Computed properties of Re3Ru5 (P-6m2)

This crystal was modelled from Mo3Ru5 (P-6m2; itself made from Ru by substitution) by replacing Mo by Re.

Structure relaxed by r2SCAN in our DFT code. Relaxed separately: PBEsol (our DFT code).

Computing times, on virtual CPUs of a shared Intel Xeon server
Method | k-points | One run
r2SCAN (our DFT code) | 15×15×2 | 1.8 min on 1 CPU
PBEsol (our DFT code) | 15×15×2 | 71 s on 1 CPU
r2SCAN-L (VASP) | 15×15×2 | not given
MS2 (VASP) | 15×15×2 | not given
HSE06 (our DFT code) | 12×12×2 | 69 s on 6 CPUs
One run is the wall time to compute the 8-atom cell from scratch, at fixed geometry with those k-points, plus any analysis of its bands, orbitals and charges, which differs between methods.

The resistivity is only the part that phonons cause in a perfect, ordered crystal, by the Boltzmann equation with harmonic phonons and no thermal expansion. In tests, half of 74 compounds measured 1.1 to 2 times r2SCAN's value, or 1.2 to 2.1 times PBEsol's, in part from their defects. A quarter measured more, carbides often several times as much, and a few about a third less than was computed. Spin-orbit coupling is left out, and can matter with Re: in tests with Ta, W, Re, Ir and Pt, leaving it out put the resistivity 4 to 36% low. The mean over directions is the inverse of the mean conductivity, and is near a polycrystal's value.

Method | Formation energy (eV/atom) | Volume per atom (Å³) | Resistivity from phonons at 300 K (mean over directions), in μΩ cm | Bulk modulus (GPa)
r2SCAN | −0.065 | 13.94 | 11.2 | n/a
PBEsol | −0.061 | 13.78 | 10.7 | 366

It has no band gap in r2SCAN, and the states at the Fermi level are mainly Ru d and Re d. It has none in HSE06 either.

At 0 K, r2SCAN finds no imaginary vibration in a supercell of 400 atoms.

The crystal is hexagonal (P-6m2). Its primitive cell in JSON:
{"lattice_angstrom": [[2.7301, 0.0, 0.0], [-1.365, 2.3643, 0.0], [0.0, 0.0, 17.2786]], "species": ["Re", "Re", "Re", "Ru", "Ru", "Ru", "Ru", "Ru"], "fractional": [[0.6667, 0.3333, 0.0], [0.6667, 0.3333, 0.2527], [0.6667, 0.3333, 0.7473], [0.3333, 0.6667, 0.875], [0.3333, 0.6667, 0.125], [0.3333, 0.6667, 0.3753], [0.6667, 0.3333, 0.5], [0.3333, 0.6667, 0.6247]]}